Relaxed structures: MoIrCoNi

Shear strain was applied to MoIrCoNi between [100] and [001]. The strain is the decrease of the right angle between them, in hundredths of a radian. Indices refer to the conventional cell of the ordered crystal (Pmmm). On the tetragonal axes of the simpler crystal in which Co and Ni aren't told apart, [001] is of the type <100> and [100] is of the type <100>. Only the atoms relaxed in the strained cells.

MoIrCoNi (Pmmm), +1.5% shear strain between [100] and [001], relaxed in PBEsol (VASP):
{"group": "P2/m", "cell": {"a": 3.631, "b": 3.635, "c": 3.751, "beta": 90.86}, "sites": [["Co", "1e", 0.5, 0.5, 0], ["Ir", "1g", 0.5, 0, 0.5], ["Mo", "1a", 0, 0, 0], ["Ni", "1f", 0, 0.5, 0.5]]}

MoIrCoNi (Pmmm), +3% shear strain between [100] and [001], relaxed in PBEsol (VASP):
{"group": "P2/m", "cell": {"a": 3.632, "b": 3.635, "c": 3.751, "beta": 91.72}, "sites": [["Co", "1e", 0.5, 0.5, 0], ["Ir", "1g", 0.5, 0, 0.5], ["Mo", "1a", 0, 0, 0], ["Ni", "1f", 0, 0.5, 0.5]]}

MoIrCoNi (Pmmm), +4.5% shear strain between [100] and [001], relaxed in PBEsol (VASP):
{"group": "P2/m", "cell": {"a": 3.632, "b": 3.635, "c": 3.752, "beta": 92.58}, "sites": [["Co", "1e", 0.5, 0.5, 0], ["Ir", "1g", 0.5, 0, 0.5], ["Mo", "1a", 0, 0, 0], ["Ni", "1f", 0, 0.5, 0.5]]}
